Relaxed structures: La5Si2Sb

One point defect at a time was put into La5Si2Sb: Sb-on-Si antisite (site 2 of 2); Sb vacancy; La vacancy (site 1 of 3). The perfect cell has 32 atoms. Its lattice was held, and the atoms relaxed.

La5Si2Sb (Fmmm), relaxed in r2SCAN:
{"group": "Fmmm", "cell": {"a": 11.518, "b": 11.518, "c": 14.474}, "sites": [["La", "8e", 0.25, 0.25, 0], ["La", "16m", 0, 0.1579, 0.1384], ["La", "16n", 0.1576, 0, 0.361], ["Sb", "8f", 0.25, 0.25, 0.25], ["Si", "8g", 0.1442, 0, 0], ["Si", "8h", 0, 0.1431, 0.5]]}

A neutral Sb-on-Si antisite (site 2 of 2) in La5Si2Sb (Fmmm), 32-atom cell, relaxed in r2SCAN (doubtful: the cells may differ in a second way, such as a distortion that only some of them made, so their differences needn't come from the stated change):
{"group": "Amm2", "cell": {"a": 11.518, "b": 14.474, "c": 11.518}, "sites": [["La", "4c", 0.2517, 0, 0.4989], ["La", "4c", 0.2597, 0, 0.9962], ["La", "4d", 0, 0.1403, 0.6009], ["La", "4d", 0, 0.1435, 0.89], ["La", "4e", 0.5, 0.1394, 0.0765], ["La", "4e", 0.5, 0.1397, 0.4244], ["La", "8f", 0.169, 0.1374, 0.2559], ["La", "8f", 0.335, 0.1449, 0.7491], ["Sb", "2a", 0, 0, 0.104], ["Sb", "8f", 0.2469, 0.2485, 0.001], ["Si", "2a", 0, 0, 0.4003], ["Si", "2b", 0.5, 0, 0.6294], ["Si", "2b", 0.5, 0, 0.8684], ["Si", "4c", 0.1474, 0, 0.7497], ["Si", "4c", 0.3777, 0, 0.2502]]}

A neutral Sb-on-Si antisite (site 2 of 2) in La5Si2Sb (Fmmm), 32-atom cell, relaxed in PBEsol:
{"group": "Amm2", "cell": {"a": 11.337, "b": 14.093, "c": 11.337}, "sites": [["La", "4c", 0.2515, 0, 0.4995], ["La", "4c", 0.2579, 0, 0.9955], ["La", "4d", 0, 0.1459, 0.5832], ["La", "4d", 0, 0.1503, 0.908], ["La", "4e", 0.5, 0.1415, 0.0755], ["La", "4e", 0.5, 0.1422, 0.4267], ["La", "8f", 0.1769, 0.1415, 0.2543], ["La", "8f", 0.3261, 0.1425, 0.7496], ["Sb", "2a", 0, 0, 0.1169], ["Sb", "8f", 0.2502, 0.2486, 0.0014], ["Si", "2a", 0, 0, 0.3854], ["Si", "2b", 0.5, 0, 0.6342], ["Si", "2b", 0.5, 0, 0.8646], ["Si", "4c", 0.1167, 0, 0.7497], ["Si", "4c", 0.3847, 0, 0.2508]]}

A neutral Sb vacancy in La5Si2Sb (Fmmm), 32-atom cell, relaxed in r2SCAN (doubtful: the cells may differ in a second way, such as a distortion that only some of them made, so their differences needn't come from the stated change):
{"group": "C222", "cell": {"a": 11.518, "b": 14.474, "c": 11.518}, "sites": [["La", "4g", 0, 0.2659, 0], ["La", "4h", 0, 0.2294, 0.5], ["La", "8l", 0.0776, 0.3897, 0.2514], ["La", "8l", 0.0785, 0.1108, 0.249], ["La", "8l", 0.2486, 0.39, 0.5762], ["La", "8l", 0.2493, 0.1109, 0.9198], ["Sb", "2a", 0, 0, 0], ["Sb", "2b", 0, 0.5, 0], ["Sb", "2d", 0, 0, 0.5], ["Si", "4k", 0.25, 0.25, 0.1302], ["Si", "4k", 0.25, 0.25, 0.368], ["Si", "8l", 0.1314, 0.25, 0.7475]]}

A neutral Sb vacancy in La5Si2Sb (Fmmm), 32-atom cell, relaxed in PBEsol:
{"group": "C222", "cell": {"a": 11.337, "b": 14.093, "c": 11.337}, "sites": [["La", "4g", 0, 0.2601, 0], ["La", "4h", 0, 0.2342, 0.5], ["La", "8l", 0.0757, 0.1089, 0.2499], ["La", "8l", 0.076, 0.3924, 0.2514], ["La", "8l", 0.2486, 0.3926, 0.5747], ["La", "8l", 0.2497, 0.3915, 0.9223], ["Sb", "2a", 0, 0, 0], ["Sb", "2b", 0, 0.5, 0], ["Sb", "2d", 0, 0, 0.5], ["Si", "4k", 0.25, 0.25, 0.1337], ["Si", "4k", 0.25, 0.25, 0.3654], ["Si", "8l", 0.1342, 0.2501, 0.7477]]}

A neutral La vacancy (site 1 of 3) in La5Si2Sb (Fmmm), 32-atom cell, relaxed in r2SCAN (doubtful: the cells may differ in a second way, such as a distortion that only some of them made, so their differences needn't come from the stated change):
{"group": "C2/m", "cell": {"a": 11.518, "b": 14.474, "c": 11.518, "beta": 90.0}, "sites": [["La", "2b", 0, 0.5, 0], ["La", "2c", 0, 0, 0.5], ["La", "2d", 0, 0.5, 0.5], ["La", "8j", 0.074, 0.1341, 0.7601], ["La", "8j", 0.0751, 0.3571, 0.2527], ["La", "8j", 0.2396, 0.1347, 0.0735], ["La", "8j", 0.2478, 0.3583, 0.5756], ["Sb", "4g", 0, 0.2614, 0], ["Sb", "4h", 0, 0.2448, 0.5], ["Si", "4i", 0.1346, 0.5, 0.7505], ["Si", "4i", 0.1388, 0, 0.2605], ["Si", "4i", 0.239, 0.5, 0.1405], ["Si", "4i", 0.2496, 0.5, 0.3667]]}

A neutral La vacancy (site 1 of 3) in La5Si2Sb (Fmmm), 32-atom cell, relaxed in PBEsol:
{"group": "C2/m", "cell": {"a": 11.337, "b": 14.093, "c": 11.337, "beta": 90.0}, "sites": [["La", "2b", 0, 0.5, 0], ["La", "2c", 0, 0, 0.5], ["La", "2d", 0, 0.5, 0.5], ["La", "8j", 0.0721, 0.1358, 0.7589], ["La", "8j", 0.0747, 0.3552, 0.2529], ["La", "8j", 0.2412, 0.1364, 0.0721], ["La", "8j", 0.2475, 0.3559, 0.5751], ["Sb", "4g", 0, 0.2607, 0], ["Sb", "4h", 0, 0.2446, 0.5], ["Si", "4i", 0.1343, 0.5, 0.7503], ["Si", "4i", 0.1405, 0, 0.2598], ["Si", "4i", 0.24, 0.5, 0.1416], ["Si", "4i", 0.2496, 0.5, 0.3663]]}
